Relaxed structures: Mg3Y

In Mg3Y, every Y atom was replaced by Ca, Ga or La. Each began in the structure of Mg3Y, and the atoms and the lattice relaxed within its symmetry.

Mg3Y (Pm-3m), relaxed in LDA (VASP):
{"group": "Pm-3m", "cell": {"a": 4.572}, "sites": [["Mg", "3c", 0, 0.5, 0.5], ["Y", "1a", 0, 0, 0]]}

Mg3Y (Pm-3m), relaxed in r2SCAN+rVV10 (our DFT code):
{"group": "Pm-3m", "cell": {"a": 4.655}, "sites": [["Mg", "3c", 0, 0.5, 0.5], ["Y", "1a", 0, 0, 0]]}

Mg3Y (Pm-3m), relaxed in MS1 (VASP):
{"group": "Pm-3m", "cell": {"a": 4.673}, "sites": [["Mg", "3c", 0, 0.5, 0.5], ["Y", "1a", 0, 0, 0]]}

Mg3Y (Pm-3m), relaxed in HSEsol (our DFT code):
{"group": "Pm-3m", "cell": {"a": 4.643}, "sites": [["Mg", "3c", 0, 0.5, 0.5], ["Y", "1a", 0, 0, 0]]}

Mg3Y (Pm-3m), relaxed in WC (SIESTA):
{"group": "Pm-3m", "cell": {"a": 4.629}, "sites": [["Mg", "3c", 0, 0.5, 0.5], ["Y", "1a", 0, 0, 0]]}

Mg3Ca (Pm-3m), relaxed in r2SCAN (our DFT code):
{"group": "Pm-3m", "cell": {"a": 4.763}, "sites": [["Ca", "1a", 0, 0, 0], ["Mg", "3c", 0, 0.5, 0.5]]}

Mg3Ca (Pm-3m), relaxed in HSE06 (our DFT code):
{"group": "Pm-3m", "cell": {"a": 4.79}, "sites": [["Ca", "1a", 0, 0, 0], ["Mg", "3c", 0, 0.5, 0.5]]}

Mg3Ca (Pm-3m), relaxed in HSEsol (our DFT code):
{"group": "Pm-3m", "cell": {"a": 4.757}, "sites": [["Ca", "1a", 0, 0, 0], ["Mg", "3c", 0, 0.5, 0.5]]}

Mg3Ca (Pm-3m), relaxed in WC (SIESTA):
{"group": "Pm-3m", "cell": {"a": 4.732}, "sites": [["Ca", "1a", 0, 0, 0], ["Mg", "3c", 0, 0.5, 0.5]]}

Mg3Ga (Pm-3m), relaxed in r2SCAN+rVV10 (our DFT code):
{"group": "Pm-3m", "cell": {"a": 4.304}, "sites": [["Ga", "1a", 0, 0, 0], ["Mg", "3c", 0, 0.5, 0.5]]}

Mg3Ga (Pm-3m), relaxed in MS1 (VASP):
{"group": "Pm-3m", "cell": {"a": 4.352}, "sites": [["Ga", "1a", 0, 0, 0], ["Mg", "3c", 0, 0.5, 0.5]]}

Mg3Ga (Pm-3m), relaxed in HSEsol (our DFT code):
{"group": "Pm-3m", "cell": {"a": 4.314}, "sites": [["Ga", "1a", 0, 0, 0], ["Mg", "3c", 0, 0.5, 0.5]]}

Mg3Ga (Pm-3m), relaxed in WC (SIESTA):
{"group": "Pm-3m", "cell": {"a": 4.341}, "sites": [["Ga", "1a", 0, 0, 0], ["Mg", "3c", 0, 0.5, 0.5]]}

Mg3La (Pm-3m), relaxed in r2SCAN (our DFT code):
{"group": "Pm-3m", "cell": {"a": 4.834}, "sites": [["La", "1a", 0, 0, 0], ["Mg", "3c", 0, 0.5, 0.5]]}

Mg3La (Pm-3m), relaxed in HSEsol (our DFT code):
{"group": "Pm-3m", "cell": {"a": 4.806}, "sites": [["La", "1a", 0, 0, 0], ["Mg", "3c", 0, 0.5, 0.5]]}

Mg3La (Pm-3m), relaxed in WC (SIESTA):
{"group": "Pm-3m", "cell": {"a": 4.772}, "sites": [["La", "1a", 0, 0, 0], ["Mg", "3c", 0, 0.5, 0.5]]}

Mg3Ca (Pm-3m), held on the lattice of Mg3Y, relaxed in r2SCAN (our DFT code):
{"group": "Pm-3m", "cell": {"a": 4.666}, "sites": [["Ca", "1a", 0, 0, 0], ["Mg", "3c", 0, 0.5, 0.5]]}

Mg3Ca (Pm-3m), held on the lattice of Mg3Y, relaxed in HSEsol (our DFT code):
{"group": "Pm-3m", "cell": {"a": 4.643}, "sites": [["Ca", "1a", 0, 0, 0], ["Mg", "3c", 0, 0.5, 0.5]]}

Mg3Ca (Pm-3m), held on the lattice of Mg3Y, relaxed in WC (SIESTA):
{"group": "Pm-3m", "cell": {"a": 4.629}, "sites": [["Ca", "1a", 0, 0, 0], ["Mg", "3c", 0, 0.5, 0.5]]}
